Relaxed structures: WO3

In WO3, a fraction x of the W atoms was replaced by Mo. Every composition used one cell of 12 atoms with 3 of these sites, and the atoms and the lattice relaxed.

WO3 (P6/mmm), relaxed in PBE:
{"group": "P6/mmm", "cell": {"a": 7.442, "c": 3.826}, "sites": [["O", "3g", 0, 0.5, 0.5], ["O", "6l", 0.2145, 0.429, 0], ["W", "3f", 0, 0.5, 0]]}

Mo2WO9 (Cmmm), unstable to distortion according to a learned potential, relaxed in PBE:
{"group": "Cmmm", "cell": {"a": 7.429, "b": 12.887, "c": 3.82}, "sites": [["Mo", "4e", 0.25, 0.25, 0], ["O", "2c", 0, 0.5, 0.5], ["O", "4f", 0.25, 0.25, 0.5], ["O", "4i", 0, 0.2155, 0], ["O", "8p", 0.178, 0.3925, 0], ["W", "2b", 0, 0.5, 0]]}

MoO3 (P6/mmm), unstable to distortion according to a learned potential, relaxed in PBE:
{"group": "P6/mmm", "cell": {"a": 7.431, "c": 3.817}, "sites": [["Mo", "3f", 0, 0.5, 0], ["O", "3g", 0, 0.5, 0.5], ["O", "6l", 0.2153, 0.4305, 0]]}
